Crystal record: PbGeSSe (P4/mmm)

PbGeSSe was derived from PbSnSSe (P4/mmm; itself made from PbS by substitution) by replacing Sn by Ge.

Structure relaxed by PBE in the program Quantum ESPRESSO. Relaxed separately: the machine-learned potential SevenNet-l3i5.

Computing times, on virtual CPUs of a shared server
Method | k-points | One run
PBE (Quantum ESPRESSO) | 9×9×6 | 2 min on 2 CPUs
LAK (VASP) | 9×9×6 | not given
SevenNet-l3i5 | n/a | under 1 s on 1 CPU
One run is the wall time to compute the 4-atom cell from scratch, at fixed geometry with those k-points, plus any analysis of its bands, orbitals and charges, which differs between methods.

A machine-learned potential finds that this structure, once disturbed, distorts and gains at least 113 meV per atom. The formation energy's elemental references include the S8 molecule.

The crystal is tetragonal, P4/mmm (No. 123), with a = 4.183 Å, c = 5.822 Å. Its sites are S 1c (1/2, 1/2, 0); Se 1b (0, 0, 1/2); Ge 1a (0, 0, 0); Pb 1d (1/2, 1/2, 1/2). Ge has 4 S at 2.96 and 2 Se at 2.91 Å; Pb has 2 S at 2.91 and 4 Se at 2.96 Å.

Method | Formation energy (eV/atom) | Volume per atom (Å³) | Bulk modulus (GPa)
PBE | −0.279 | 25.47 | n/a
SevenNet-l3i5 | −0.285 | 25.45 | 56

It has no band gap in PBE.

At 0 K, SevenNet-l3i5 finds it unstable, with imaginary vibration at the zone centre (down to 175i cm⁻¹).